Tetragonal Mo4Al3 from first principles

Mo4Al3 was built from V4Al3 (I4/mmm) by replacing V by Mo.

Our DFT code relaxed the cell in r2SCAN, with our DFT code's soft PAW datasets, plane waves to 500 eV, Gaussian smearing of 0.1 eV. That geometry also served for the hybrid HSE06 (our DFT code). A copy was also relaxed with PBEsol (our DFT code).

Computing times, on virtual CPUs of a shared AMD EPYC server
Method | k-points | One run
r2SCAN (our DFT code) | 11×11×11 | 54 s on 1 CPU
PBEsol (our DFT code) | 11×11×11 | 40 s on 1 CPU
rSCAN (VASP) | 11×11×11 | not given
MS0 (VASP) | 11×11×11 | not given
HSE06 (our DFT code) | 9×9×9 | 45 s on 8 CPUs
HSE12s (our DFT code) | 9×9×9 | 87 s on 8 CPUs
PBEsol+DMFT (w2dynamics) | 12×12×12 | not given
One run is the wall time to compute the 7-atom cell from scratch, at fixed geometry with those k-points, plus any analysis of its bands, orbitals and charges, which differs between methods. DMFT's k-points and times are for primitive cells, which can have fewer atoms, and one run covers its bands and all the iterations of its loop.

The resistivity is only the part that phonons cause in a perfect, ordered crystal, by the Boltzmann equation with harmonic phonons and no thermal expansion. In tests, half of 74 compounds measured 1.1 to 2 times r2SCAN's value, or 1.2 to 2.1 times PBEsol's, in part from their defects. A quarter measured more, carbides often several times as much, and a few about a third less than was computed. The mean over directions is the inverse of the mean conductivity, and is near a polycrystal's value. HSE06 tends to make a metal's bands too wide and its moments too large, so a GGA is often nearer to measurement. The density of states is a broadened average over interpolated bands, and can be 20% or more from the value at the Fermi level itself.

Property | r2SCAN | HSE06 | PBEsol
Formation energy (eV/atom) | −0.228 | n/a | −0.201
Volume per atom (Å³) | 15.30 | n/a | 15.09
Resistivity from phonons at 300 K (mean over directions), in μΩ cm | 66.1 | n/a | 57.9
Bulk modulus (GPa) | n/a | n/a | 191
Density of states at E_F (states/eV per atom) | 0.57 | 0.47 | 0.64

It has no band gap in r2SCAN, and the states at the Fermi level are mainly Mo d. It has none in HSE06 or HSE12s either. Dynamical mean-field theory (PBEsol+DMFT in w2dynamics; U = 3.2 eV and J = 0.53 eV on Mo d) describes the paramagnet at 600 K. Such results depend on U and J. The paramagnet is a Fermi liquid. It has a mass enhancement of 1.1 and no large unscreened d moment.

At 0 K, r2SCAN finds no imaginary vibration in a supercell of 448 atoms.

data_Mo4Al3
_symmetry_space_group_name_H-M 'I4/mmm'
_symmetry_Int_Tables_number 139
_cell_length_a 3.233
_cell_length_b 3.233
_cell_length_c 20.487
_cell_angle_alpha 90
_cell_angle_beta 90
_cell_angle_gamma 90
loop_
_atom_site_label
_atom_site_fract_x
_atom_site_fract_y
_atom_site_fract_z
Al1 0 0 0
Al2 0 0 0.2864
Mo1 0 0 0.1397
Mo2 0 0 0.4267